Relaxed structures: Ge5Si2C3

Films of Ge5Si2C3 with (11-20) faces were cut to different thicknesses. Each has the bulk's composition, and bare surfaces. Indices refer to the conventional cell of the ordered crystal (R3m). The in-plane lattice was held at the bulk's, and all atoms relaxed.

The (11-20) surface of Ge5Si2C3 (R3m), 3.5 Å film, relaxed in PBE:
20
Lattice="15.0232 0.0007 0 -0.8014 5.955 0 0 0 14.7348" pbc="T T F"
Ge 13.337 5.496 5.593
Ge 4.984 0.281 5.996
C 3.265 0.042 6.91
Ge 11.246 5.399 6.92
C 10.886 0.927 7.008
C 7.435 5.031 7.145
Ge 9.048 0.734 7.165
Si 5.671 4.815 7.25
Ge -0.138 1.166 7.349
Si 2.221 1.422 7.358
Ge -0.538 4.143 7.386
Si 1.82 4.399 7.377
Si 6.072 1.837 7.485
C 7.836 2.054 7.59
Ge 8.647 3.711 7.57
C 10.485 3.904 7.727
Ge 11.647 2.422 7.815
C 2.864 3.02 7.824
Ge 4.583 3.259 8.739
Ge 13.738 2.519 9.142

The (11-20) surface of Ge5Si2C3 (R3m), 5.2 Å film, relaxed in PBE:
30
Lattice="15.0232 0.0007 0 -0.8014 5.955 0 0 0 16.4695" pbc="T T F"
Ge 14.181 0.581 5.762
Ge -0.319 3.329 5.762
Ge 4.148 5.451 6.126
Si 6.198 1.593 6.671
Ge 8.407 4.026 6.716
Ge 11.798 0.182 6.768
C 7.922 2.106 6.803
Si 1.835 3.737 6.917
C 2.536 5.444 7.429
C 10.324 4.388 7.481
Ge 14.796 0.314 8.235
Si 2.219 0.782 8.235
Ge 8.89 1.098 8.235
C 10.963 1.28 8.235
C 2.692 2.611 8.235
Ge 4.755 2.905 8.235
Ge 11.634 3.096 8.235
Ge 14.12 3.771 8.235
C 7.512 5.083 8.235
Si 5.639 5.234 8.235
C 10.324 4.388 8.989
C 2.536 5.444 9.04
Si 1.835 3.737 9.552
Ge 11.798 0.182 9.701
C 7.922 2.106 9.667
Si 6.198 1.593 9.798
Ge 8.407 4.026 9.753
Ge 4.148 5.451 10.344
Ge 14.181 0.581 10.708
Ge -0.319 3.329 10.708

The (11-20) surface of Ge5Si2C3 (R3m), 6.9 Å film, relaxed in PBE:
40
Lattice="15.0232 0.0007 0 -0.8014 5.955 0 0 0 18.2043" pbc="T T F"
Ge 3.73 5.336 5.632
Ge 14.03 0.414 5.654
Ge -0.117 2.707 6.319
Si 6.186 1.281 6.798
Si 2.16 3.683 6.818
C 10.263 4.357 6.778
Ge 11.741 0.216 6.883
C 7.829 2.076 6.869
Ge 8.432 3.907 6.972
C 2.373 5.508 6.975
Ge 13.665 4.103 7.993
Ge 0.18 0.62 8.074
Ge 4.886 2.884 8.069
Si 5.673 5.195 8.094
Ge 8.869 1.111 8.213
C 10.873 1.374 8.236
Ge 11.246 3.396 8.153
Si 2.647 0.662 8.344
C 2.884 2.654 8.277
C 7.558 5.098 8.27
C 7.959 2.12 9.935
Si 2.246 3.639 9.86
C 2.483 5.632 9.927
Ge 8.469 4.088 9.991
C 10.472 4.352 9.968
Ge 11.647 0.418 10.051
Si 6.073 2.218 10.11
Ge -0.22 3.597 10.13
Ge 4.485 5.861 10.135
Ge 14.066 1.126 10.211
Ge 8.833 0.929 11.232
C 2.773 2.531 11.23
Ge 11.34 3.193 11.321
C 7.429 5.053 11.335
Si 2.56 0.705 11.386
C 10.664 1.379 11.426
Si 5.785 4.258 11.406
Ge -0.518 5.684 11.886
Ge 4.131 2.358 12.572
Ge 13.629 3.392 12.55
